Orthorhombic Ta2Mn3Al from first principles

Ta2Mn3Al was built from V2Mn3Al (Cmmm) by replacing V by Ta.

How was it computed?
r2SCAN: meta-GGA DFT (VASP), gave the structure
PBEsol: plane-wave DFT (Quantum ESPRESSO), relaxed for itself
PET-OMat-S: machine-learned potential, relaxed for itself

Computing times, on virtual CPUs of a shared Intel Xeon server
Method | k-points | One run
r2SCAN (VASP) | 10×10×13 | not given
r2SCAN (GPAW) | 10×10×13 | 14 min on 8 CPUs
PBEsol (Quantum ESPRESSO) | 10×10×13 | not given
MS-B86bl (VASP) | 10×10×13 | not given
RPA@PBEsol (VASP) | n/a | not given
PET-OMat-S | n/a | under 1 s on 1 CPU
PBEsol+DMFT (w2dynamics) | 12×8×8 | not given
One run is the wall time to compute the 6-atom cell from scratch, at fixed geometry with those k-points, plus any analysis of its bands, orbitals and charges, which differs between methods. The RPA's time for a cell covers about twenty starts of its program, on the primitive cell and several k-meshes, which count as one run. DMFT's k-points and times are for primitive cells, which can have fewer atoms, and one run covers its bands and all the iterations of its loop.

r2SCAN tends to overstate a metal's moments. The formation energy's elemental references include antiferromagnetic fcc Mn. The density of states is a broadened average over interpolated bands, and can be 20% or more from the value at the Fermi level itself. The spins were started parallel, and another order may lie lower. A review of the runs doubts the formation energy, spin moment per atom, volume per atom and density of states from r2SCAN (VASP), as the run may have ended in a false, metastable or unconverged electronic or spin state.

What does the calculation predict?
Property | Method and value
Formation energy (eV/atom) | r2SCAN gives −0.110, PBEsol gives −0.266, PET-OMat-S gives −0.283
Spin moment per atom (μB) | r2SCAN gives 0.77, PBEsol gives 0.29
Volume per atom (Å³) | r2SCAN gives 14.52, PBEsol gives 13.35, PET-OMat-S gives 13.84
Bulk modulus (GPa) | PET-OMat-S gives 186
Density of states at E_F (states/eV per atom) | r2SCAN gives 0.66, PBEsol gives 0.74

It has no band gap in r2SCAN, and the states at the Fermi level are mainly Mn d. Dynamical mean-field theory (PBEsol+DMFT in w2dynamics; U = 6 eV and J = 0.76 eV on Mn d) describes the paramagnet at 600 K. Such results depend on U and J. The paramagnet is a Fermi liquid. It has a mass enhancement of 1.8 and unscreened d moments of up to 0.9 μB.

What is known of its stability?
At 0 K, PET-OMat-S finds no imaginary vibration in a supercell of 12 atoms. The RPA's numerical error is about 5 meV per atom in a crystal with a clear gap and 15 in one without (40 in a magnetic metal), or at times three times that, so it doesn't resolve smaller differences. Its formation energies count from magnetic elements whose own energies can be 0.1 to 0.2 eV per atom off. In RPA@PBEsol (VASP), at the r2SCAN geometry and so with some strain energy, this crystal's formation energy from the elements is −0.245 eV/atom.

Where are the atoms?
data_Ta2Mn3Al
_symmetry_space_group_name_H-M 'Cmmm'
_symmetry_Int_Tables_number 65
_cell_length_a 4.295
_cell_length_b 12.95
_cell_length_c 3.133
_cell_angle_alpha 90
_cell_angle_beta 90
_cell_angle_gamma 90
loop_
_atom_site_label
_atom_site_fract_x
_atom_site_fract_y
_atom_site_fract_z
Al1 0 0 0
Ta1 0 0.3382 0
Mn1 0 0.5 0.5
Mn2 0 0.1675 0.5